Crystal record: RbCrSe2O8 (P-3m1)

The starting structure is that of KAlS2O8 (P-3m1), with Al replaced by Cr, K replaced by Rb, and S replaced by Se.

Method
VASP relaxed the atoms and the lattice in PBE+U, with PBE PAW potentials (O, Cr_pv, Se, Rb_sv), a 520 eV cutoff, Gaussian smearing of 0.05 eV, U = 3.7 eV on Cr d and 4×3×3 k-points along the computed cell's own vectors. r2SCAN was run once at that geometry, with no U, from the same starting spins. Its potential for Cr has the 3p shell in the core. The spins are collinear and spin–orbit coupling is left out, so no moment has an orbital part. An atom's moment is the part within a sphere round it, so the atoms' moments needn't add up to the cell's. In a test, such moments on V to Ni lay typically 0.2 to 0.4 μB from measured ordered moments. In a test, a search of spin orders like the one below ended with antiparallel spins for three in four known antiferromagnets, and with parallel ones for seven in eight ferromagnets.

Computing times, on virtual CPUs of a shared server
Method | k-points | Work | Runs | Total CPU time
PBE+U (VASP) | 4×3×3 | 1 cell of 24 atoms, relaxed | 9 | 2.7 h
r2SCAN (VASP) | 4×3×3 | 1 cell of 24 atoms, fixed geometry | 1 | 83 min
A total includes any relaxation, mostly from another method's geometry, and further runs for band edges, spin states, other properties or references, whose cells and meshes can differ.

A machine-learned potential finds that the relaxed structure, once disturbed, distorts and gains about 60 meV per atom or more. The PBE+U formation energy is against the pure elements, each relaxed by the same method but with no U on Cr. It includes the fitted corrections of Wang et al. (2021) that the Materials Project uses: −0.687 eV for each O and −1.999 eV for each Cr. In a test on known compounds, such values lay typically 0.05 eV per atom from measured enthalpies, and over 0.18 in one case of ten. It doesn't show whether the crystal is stable against other compounds.

Structure
The crystal is trigonal (P-3m1). Its 24-atom cell in JSON:
{"lattice_angstrom": [[-5.4418, 0.0, 0.0], [0.0, 0.0, -8.3475], [0.0, -9.4256, 0.0]], "species": ["O", "O", "O", "O", "O", "O", "O", "O", "O", "O", "O", "O", "O", "O", "O", "O", "Cr", "Cr", "Se", "Se", "Se", "Se", "Rb", "Rb"], "fractional": [[0.7548, 0.3464, 0.9183], [0.2452, 0.3464, 0.9183], [0.5, 0.3464, 0.6635], [0.2548, 0.6536, 0.5817], [0.0, 0.9088, 0.6667], [0.5, 0.0912, 0.8333], [0.0, 0.6536, 0.8365], [0.7452, 0.6536, 0.5817], [0.2548, 0.3464, 0.4183], [0.7452, 0.3464, 0.4183], [0.0, 0.3464, 0.1635], [0.7548, 0.6536, 0.0817], [0.5, 0.9088, 0.1667], [0.0, 0.0912, 0.3333], [0.5, 0.6536, 0.3365], [0.2452, 0.6536, 0.0817], [0.0, 0.5, 0.0], [0.5, 0.5, 0.5], [0.5, 0.2876, 0.8333], [0.0, 0.7124, 0.6667], [0.0, 0.2876, 0.3333], [0.5, 0.7124, 0.1667], [0.0, 0.0, 0.0], [0.5, 0.0, 0.5]]}

Spin moments in μB, in the same order of atoms:
PBE+U: 0.00 0.00 0.01 0.00 0.01 −0.01 −0.01 0.00 0.00 0.00 −0.01 0.00 −0.01 0.01 0.01 0.00 2.90 −2.90 0.00 0.00 0.00 0.00 0.00 0.00
r2SCAN: 0.00 0.00 0.00 0.00 0.01 −0.01 0.00 0.00 0.00 0.00 0.00 0.00 −0.01 0.01 0.00 0.00 2.84 −2.84 0.00 0.00 0.00 0.00 0.00 0.00

Results
Net spin moment of the 24-atom cell: PBE+U gives 0.00 μB, r2SCAN gives 0.00 μB
Formation energy: PBE+U gives −1.545 eV/atom
Volume: PBE+U gives 17.84 Å³ per atom

In PBE+U the state given has antiparallel spins that cancel, and a gap at the computed k-points. Its spins started with sizes of 4 μB on Cr. The cell was doubled to hold this order. The crystal was first relaxed from a start with parallel spins, and two other patterns of signs were then tried at that geometry. The lower lay 7 meV per atom of Cr below the first state, so it was relaxed in its turn and is the one given. The first had parallel spins, with a net moment of 6.00 μB for this cell. So small a difference leaves the true order open. The relaxation kept the symmetry of the atoms and their starting spins. Any distortions of under 0.02 Å were then averaged out.